Relaxed structures: Ga4PAs2Sb

One point defect at a time was put into Ga4PAs2Sb: As-on-P antisite; As vacancy; Sb vacancy. The perfect cell has 32 atoms. Its lattice was held, and the atoms relaxed.

Ga4PAs2Sb (Amm2), relaxed in r2SCAN+D3(BJ):
{"group": "Amm2", "cell": {"a": 4.034, "b": 8.078, "c": 11.409}, "sites": [["As", "4d", 0, 0.2495, 0.3748], ["Ga", "2a", 0, 0, 0.5055], ["Ga", "2a", 0, 0, 0.9898], ["Ga", "4e", 0.5, 0.2359, 0.7519], ["P", "2b", 0.5, 0, 0.6259], ["Sb", "2b", 0.5, 0, 0.1254]]}

A neutral As-on-P antisite in Ga4PAs2Sb (Amm2), 32-atom cell, relaxed in r2SCAN:
{"group": "Imm2", "cell": {"a": 8.118, "b": 16.217, "c": 11.466}, "sites": [["As", "2b", 0, 0.5, 0.6255], ["As", "8e", 0.2486, 0.1255, 0.3762], ["As", "8e", 0.2492, 0.1256, 0.8734], ["Ga", "4c", 0.236, 0, 0.7517], ["Ga", "4c", 0.2416, 0.5, 0.7555], ["Ga", "4d", 0, 0.1252, 0.507], ["Ga", "4d", 0, 0.1252, 0.9898], ["Ga", "4d", 0, 0.372, 0.5018], ["Ga", "4d", 0, 0.375, 0.9901], ["Ga", "8e", 0.2357, 0.2506, 0.7514], ["P", "2a", 0, 0, 0.6262], ["P", "4d", 0, 0.2499, 0.6258], ["Sb", "2a", 0, 0, 0.1249], ["Sb", "2b", 0, 0.5, 0.1254], ["Sb", "4d", 0, 0.2499, 0.1254]]}

A neutral As-on-P antisite in Ga4PAs2Sb (Amm2), 32-atom cell, relaxed in PBEsol:
{"group": "Imm2", "cell": {"a": 8.105, "b": 16.17, "c": 11.448}, "sites": [["As", "2b", 0, 0.5, 0.6254], ["As", "8e", 0.2481, 0.1255, 0.3763], ["As", "8e", 0.2495, 0.1256, 0.8734], ["Ga", "4c", 0.2354, 0, 0.7516], ["Ga", "4c", 0.2413, 0.5, 0.7556], ["Ga", "4d", 0, 0.1252, 0.5074], ["Ga", "4d", 0, 0.1253, 0.9894], ["Ga", "4d", 0, 0.3719, 0.5018], ["Ga", "4d", 0, 0.3751, 0.9896], ["Ga", "8e", 0.2351, 0.2506, 0.7512], ["P", "2a", 0, 0, 0.626], ["P", "4d", 0, 0.2499, 0.6256], ["Sb", "2a", 0, 0, 0.1252], ["Sb", "2b", 0, 0.5, 0.1258], ["Sb", "4d", 0, 0.25, 0.1258]]}

A neutral As-on-P antisite in Ga4PAs2Sb (Amm2), 32-atom cell, relaxed in r2SCAN+D3(BJ):
{"group": "Imm2", "cell": {"a": 8.078, "b": 16.135, "c": 11.409}, "sites": [["As", "2b", 0, 0.5, 0.6254], ["As", "8e", 0.2483, 0.1255, 0.3762], ["As", "8e", 0.2495, 0.1256, 0.8734], ["Ga", "4c", 0.2359, 0, 0.7518], ["Ga", "4c", 0.2415, 0.5, 0.7556], ["Ga", "4d", 0, 0.1252, 0.5071], ["Ga", "4d", 0, 0.1252, 0.9896], ["Ga", "4d", 0, 0.372, 0.5018], ["Ga", "4d", 0, 0.375, 0.9899], ["Ga", "8e", 0.2356, 0.2506, 0.7514], ["P", "2a", 0, 0, 0.6261], ["P", "4d", 0, 0.2499, 0.6257], ["Sb", "2a", 0, 0, 0.125], ["Sb", "2b", 0, 0.5, 0.1255], ["Sb", "4d", 0, 0.2499, 0.1254]]}

A neutral As vacancy in Ga4PAs2Sb (Amm2), 32-atom cell, relaxed in r2SCAN:
31
Lattice="0 -8.118 0 8.1084 -4.059 5.7331 -8.1084 -4.059 5.7331" pbc="T T T"
Ga 0 -0.055 0.045
As 0 -6.124 1.4
As 0 -2.058 1.419
Ga -1.987 -10.056 2.884
Ga 1.987 -10.056 2.884
Ga -1.99 -6.07 2.884
Ga 1.99 -6.07 2.884
P -2.049 -8.056 4.274
P 2.049 -8.056 4.274
Sb -1.83 -3.958 4.53
Sb 1.83 -3.958 4.53
Ga 0 -7.526 5.366
Ga -4.086 -8.125 5.702
Ga 4.086 -8.125 5.702
Ga -4.115 -4.115 5.766
Ga 4.115 -4.115 5.766
Ga 0 -11.542 6.666
As -4.116 -10.188 7.135
As 4.116 -10.188 7.135
As -4.089 -6.104 7.191
As 4.089 -6.104 7.191
As 0 -5.913 7.221
Ga -1.918 -10.559 8.298
Ga 1.918 -10.559 8.298
Ga -2.052 -6.098 8.605
Ga 2.052 -6.098 8.605
Sb -1.985 -8.368 9.849
Sb 1.985 -8.368 9.849
P -2.037 -12.278 10.013
P 2.037 -12.278 10.013
Ga 0 -12.228 11.379

A neutral As vacancy in Ga4PAs2Sb (Amm2), 32-atom cell, relaxed in PBEsol:
31
Lattice="0 -8.1048 0 8.0849 -4.0524 5.7238 -8.0849 -4.0524 5.7238" pbc="T T T"
Ga 0 -0.055 0.047
As 0 -6.112 1.395
As 0 -2.061 1.416
Ga -1.98 -10.05 2.886
Ga 1.98 -10.05 2.886
Ga -1.984 -6.061 2.883
Ga 1.984 -6.061 2.883
P -2.049 -8.047 4.261
P 2.049 -8.047 4.261
Sb -1.796 -3.96 4.54
Sb 1.796 -3.96 4.54
Ga 0 -7.502 5.345
Ga -4.072 -8.109 5.688
Ga 4.072 -8.109 5.688
Ga -4.1 -4.108 5.756
Ga 4.1 -4.108 5.756
Ga 0 -11.49 6.681
As -4.1 -10.168 7.122
As 4.1 -10.168 7.122
As -4.077 -6.097 7.182
As 4.077 -6.097 7.182
As 0 -5.881 7.198
Ga -1.906 -10.548 8.278
Ga 1.906 -10.548 8.278
Ga -2.041 -6.088 8.591
Ga 2.041 -6.088 8.591
Sb -1.979 -8.363 9.825
Sb 1.979 -8.363 9.825
P -2.031 -12.257 9.996
P 2.031 -12.257 9.996
Ga 0 -12.206 11.356

A neutral As vacancy in Ga4PAs2Sb (Amm2), 32-atom cell, relaxed in r2SCAN+D3(BJ):
31
Lattice="0 -8.0785 0 8.0676 -4.0392 5.7046 -8.0676 -4.0392 5.7046" pbc="T T T"
Ga 0 -0.054 0.045
As 0 -6.094 1.393
As 0 -2.05 1.412
Ga -1.978 -10.009 2.871
Ga 1.978 -10.009 2.871
Ga -1.978 -6.043 2.875
Ga 1.978 -6.043 2.875
P -2.04 -8.022 4.258
P 2.04 -8.022 4.258
Sb -1.817 -3.94 4.511
Sb 1.817 -3.94 4.511
Ga 0 -7.501 5.35
Ga -4.067 -8.085 5.673
Ga 4.067 -8.085 5.673
Ga -4.098 -4.095 5.737
Ga 4.098 -4.095 5.737
Ga 0 -11.471 6.633
As -4.098 -10.138 7.101
As 4.098 -10.138 7.101
As -4.069 -6.076 7.156
As 4.069 -6.076 7.156
As 0 -5.878 7.182
Ga -1.903 -10.506 8.246
Ga 1.903 -10.506 8.246
Ga -2.04 -6.065 8.563
Ga 2.04 -6.065 8.563
Sb -1.973 -8.33 9.792
Sb 1.973 -8.33 9.792
P -2.026 -12.214 9.962
P 2.026 -12.214 9.962
Ga 0 -12.166 11.321

A neutral Sb vacancy in Ga4PAs2Sb (Amm2), 32-atom cell, spin-polarized, relaxed in r2SCAN:
{"group": "Imm2", "cell": {"a": 8.118, "b": 16.217, "c": 11.466}, "sites": [["As", "8e", 0.2439, 0.378, 0.8791], ["As", "8e", 0.2473, 0.3743, 0.3718], ["Ga", "4c", 0.2288, 0, 0.7506], ["Ga", "4c", 0.2407, 0.5, 0.7507], ["Ga", "4d", 0, 0.1256, 0.5009], ["Ga", "4d", 0, 0.1311, 0.9882], ["Ga", "4d", 0, 0.3757, 0.5061], ["Ga", "4d", 0, 0.4147, 0.0061], ["Ga", "8e", 0.2365, 0.2527, 0.7515], ["P", "2a", 0, 0, 0.621], ["P", "2b", 0, 0.5, 0.6267], ["P", "4d", 0, 0.2504, 0.6251], ["Sb", "2a", 0, 0, 0.1196], ["Sb", "4d", 0, 0.2656, 0.121]]}

A neutral Sb vacancy in Ga4PAs2Sb (Amm2), 32-atom cell, spin-polarized, relaxed in PBEsol:
{"group": "Imm2", "cell": {"a": 8.105, "b": 16.17, "c": 11.448}, "sites": [["As", "8e", 0.2421, 0.3781, 0.8808], ["As", "8e", 0.2459, 0.3744, 0.3703], ["Ga", "4c", 0.2317, 0, 0.7478], ["Ga", "4c", 0.2394, 0.5, 0.7517], ["Ga", "4d", 0, 0.1257, 0.5006], ["Ga", "4d", 0, 0.1301, 0.986], ["Ga", "4d", 0, 0.3758, 0.5061], ["Ga", "4d", 0, 0.4154, 0.0111], ["Ga", "8e", 0.2359, 0.2536, 0.7514], ["P", "2a", 0, 0, 0.6199], ["P", "2b", 0, 0.5, 0.6268], ["P", "4d", 0, 0.2505, 0.6248], ["Sb", "2a", 0, 0, 0.1205], ["Sb", "4d", 0, 0.2646, 0.1203]]}

A neutral Sb vacancy in Ga4PAs2Sb (Amm2), 32-atom cell, spin-polarized, relaxed in r2SCAN+D3(BJ):
{"group": "Imm2", "cell": {"a": 8.078, "b": 16.135, "c": 11.409}, "sites": [["As", "8e", 0.2431, 0.1219, 0.88], ["As", "8e", 0.2466, 0.1254, 0.371], ["Ga", "4c", 0.2321, 0.5, 0.748], ["Ga", "4c", 0.2402, 0, 0.7511], ["Ga", "4d", 0, 0.0851, 0.0088], ["Ga", "4d", 0, 0.1243, 0.5059], ["Ga", "4d", 0, 0.3693, 0.9872], ["Ga", "4d", 0, 0.3745, 0.5009], ["Ga", "8e", 0.2362, 0.247, 0.7519], ["P", "2a", 0, 0, 0.6265], ["P", "2b", 0, 0.5, 0.6206], ["P", "4d", 0, 0.2495, 0.625], ["Sb", "2b", 0, 0.5, 0.12], ["Sb", "4d", 0, 0.2351, 0.1211]]}
